Cd4Hg2SeTe5 (Cm)

The starting structure is that of CdTe (P6_3mc), with 1/3 of the Cd replaced by Hg and 1/6 of the Te replaced by Se in one ordered arrangement.

VASP relaxed the cell in HSE06, with PBE PAW potentials (Se, Cd, Te_GW, Hg), a 450 eV cutoff, Gaussian smearing of 0.02 eV, 25% exact exchange screened at 0.2 1/Å, and energies, forces and stresses corrected to twice the k-points along each axis by r2SCAN's change. A copy was also relaxed with r2SCAN (VASP).

Computing times, on virtual CPUs of a shared Intel Xeon server
Method | k-points | One run
HSE06 (VASP) | 3×3×2 | 5.1 min on 16 CPUs
r2SCAN (VASP) | 6×6×3 | 4.5 min on 4 CPUs
HSE12 (VASP) | 3×3×2 | 4 min on 16 CPUs
One run is the wall time to compute the 12-atom cell from scratch, at fixed geometry with those k-points, plus any analysis of its bands, orbitals and charges, which differs between methods. Semilocal runs correct the energies, forces and stresses of HSE06 (VASP) for a coarse k-mesh, and a single run's time leaves them out.

Spin-orbit coupling is left out of the properties listed below, though the crystal holds Hg and Te. The HSE06 k-mesh is coarse, which can put its gap about 0.1 eV off.

The crystal is monoclinic (Cm). Its primitive cell in POSCAR format:
Cd4Hg2SeTe5
1.0
0 -4.5924 0
-8.5027 2.2962 -0.0029
2.9416 0 -10.5397
Se Cd Te Hg
1 4 5 2
Direct
0.3474 0.6947 0.3204
0.5564 0.1129 0.111
0.28 0.56 0.0696
0.9349 0.8697 0.383
0.6128 0.2256 0.7191
0.6825 0.3649 0.9876
0.4016 0.8032 0.934
0.0667 0.1333 0.2651
0.0131 0.0262 0.6484
0.7391 0.4783 0.5931
0.2245 0.449 0.4379
0.891 0.7821 0.7806

Property | HSE06 | r2SCAN
Band gap (eV) | 0.84 | 0.43
Formation energy (eV/atom) | −0.493 | −0.453
Volume per atom (Å³) | 34.30 | 34.30

In HSE06 the gap is direct; the valence edge is mainly Te p; the conduction edge is mainly Te s, Hg s and Cd s. vdW-DF3-opt1 typically makes a semiconductor's gap 1.2 eV too narrow. VdW-DF3-opt1 in the program Quantum ESPRESSO disagrees on the band gap, giving 0.00 eV. PBEsol in the program VASP disagrees on the band gap, giving 0.03 eV.

At 0 K, the machine-learned potential PET-OMat-S finds no imaginary vibration in a supercell of 48 atoms.